Crystal record: ErMn6Sn6 (P6/mmm)

The starting structure is Materials Project mp-1103936.

Method
VASP relaxed the atoms and the lattice in PBE, with PBE PAW potentials (Mn_pv, Sn_d, Er_3), a 520 eV cutoff, Gaussian smearing of 0.1 eV and 6×6×3 k-points along the computed cell's own vectors. The spins are collinear and spin–orbit coupling is left out, so no moment has an orbital part. An atom's moment is the part within a sphere round it, so the atoms' moments needn't add up to the cell's. In a test, such moments on V to Ni lay typically 0.2 to 0.4 μB from measured ordered moments. In a test, a search of spin orders like the one below ended with antiparallel spins for three in four known antiferromagnets, and with parallel ones for seven in eight ferromagnets.

Computing times, on virtual CPUs of a shared Intel Xeon server
Method | k-points | Work | Runs | Total CPU time
PBE (VASP) | 6×6×3 | 1 cell of 13 atoms, relaxed | 6 | 4.8 h
A total includes any relaxation, mostly from another method's geometry, and further runs for band edges, spin states, other properties or references, whose cells and meshes can differ.

The 4f electrons of Er are frozen in the core, as in Er³⁺, so no computed moment includes theirs. By Hund's rules the free ion has 9 μB, from spin and orbit together, and a crystal's field can lower that. The PBE formation energy is against the pure elements, each relaxed by the same method, and has no fitted corrections. In a test on known compounds, such values lay typically 0.05 eV per atom from measured enthalpies, and over 0.18 in one case of ten. It doesn't show whether the crystal is stable against other compounds.

Structure
The crystal is hexagonal, P6/mmm (No. 191), with a = 5.443 Å, c = 8.973 Å. These and the sites are of the conventional cell, and the computed one has 13 atoms.

Element | Site | Position | Spin moment in PBE, without the 4f electrons of Er (μB)
Mn | 6i | 0, 1/2, 0.2479 | 2.33
Sn | 2c | 1/3, 2/3, 0 | −0.13
Sn | 2d | 1/3, 2/3, 1/2 | −0.14
Sn | 2e | 0, 0, 0.3327 | −0.13
Er | 1a | 0, 0, 0 | −0.39

Results
Property | Method and value
Net spin moment of the 13-atom cell, without the 4f electrons of Er | PBE gives 12.84 μB
Formation energy | PBE gives −0.119 eV/atom
Volume | PBE gives 17.71 Å³ per atom

In PBE the state given has antiparallel spins that don't cancel, and no gap or one of under 0.1 eV. Its spins started with sizes of 4 μB on Mn. The crystal was first relaxed from a start with parallel spins, and two other patterns of signs were then tried at that geometry. The first state is the one given. The nearest other had antiparallel spins that cancel, and lay 26 meV per atom of Mn above it. An order that wasn't tried may lie lower. The relaxation kept the symmetry of the atoms and their starting spins. Any distortions of under 0.02 Å were then averaged out.

Experiment
The measured lattice constant a is 5.4934 Å at 5 K (Fruhling et al., 2024; one of 2 reports), while PBE gives 5.443 Å. The measured lattice constant c is 8.97 Å at 5 K (Fruhling et al., 2024; one of 2 reports), while PBE gives 8.972 Å. The measured ordered moment of Er is 7.998 μB at 5 K (Fruhling et al., 2024; one of 2 reports; it includes the orbital moment). The measured ordered moment of Mn is 2.2 μB at 4 K (quoted by Casey et al., 2023; one of 2 reports; it includes the orbital moment). The measured magnetic order is ferrimagnetic at 5 K (Fruhling et al., 2024). The measured saturation moment per atom is 0.3 μB at 4 K (Brabers et al., 1994; it includes the orbital moment).